Magnetic moments of Y2CoIn8 (P4/mmm)

The starting structure is Materials Project mp-1101092.

VASP relaxed the atoms and the lattice in PBE, with PBE PAW potentials (Co, Y_sv, In_d), a 520 eV cutoff, Gaussian smearing of 0.1 eV and 6×6×2 k-points along the computed cell's own vectors. The spins are collinear and spin–orbit coupling is left out, so no moment has an orbital part. An atom's moment is the part within a sphere round it, so the atoms' moments needn't add up to the cell's.

Computing times, on virtual CPUs of a shared Intel Xeon server
Method | k-points | Work | Runs | Total CPU time
PBE (VASP) | 6×6×2 | 1 cell of 11 atoms, relaxed | 7 | 12 h
A total includes any relaxation, mostly from another method's geometry, and further runs for band edges, spin states, other properties or references, whose cells and meshes can differ.

The PBE formation energy is against the pure elements, each relaxed by the same method, and has no fitted corrections. In a test on known compounds, such values lay typically 0.05 eV per atom from measured enthalpies, and over 0.18 in one case of ten. It doesn't show whether the crystal is stable against other compounds.

The crystal is tetragonal (P4/mmm). Its 11-atom cell in extended XYZ format, in Å:
11
Lattice="4.6051 0 0 0 4.6051 0 0 0 12.2049" pbc="T T T"
Co 0 0 0
Y 0 0 8.467
Y 0 0 3.738
In 2.303 0 10.759
In 0 2.303 10.759
In 2.303 0 1.446
In 0 2.303 1.446
In 2.303 0 6.102
In 0 2.303 6.102
In 2.303 2.303 8.446
In 2.303 2.303 3.759

Spin moments in μB, in the same order of atoms:
PBE: 0.00 0.00 0.00 0.00 0.00 0.00 0.00 0.00 0.00 0.00 0.00

Property | Method and value
Net spin moment of the 11-atom cell | PBE gives 0.00 μB
Formation energy | PBE gives −0.317 eV/atom
Volume | PBE gives 23.53 Å³ per atom

In PBE the state given has no atom with a moment of 0.1 μB or more, and no gap or one of under 0.1 eV. Its spins started with sizes of 2.5 μB on Co. The crystal was first relaxed from a start with parallel spins, and two other patterns of signs were then tried at that geometry. Both ended with much the same moments as the first. An order that wasn't tried may lie lower. The relaxation kept the symmetry of the atoms and their starting spins. Any distortions of under 0.02 Å were then averaged out.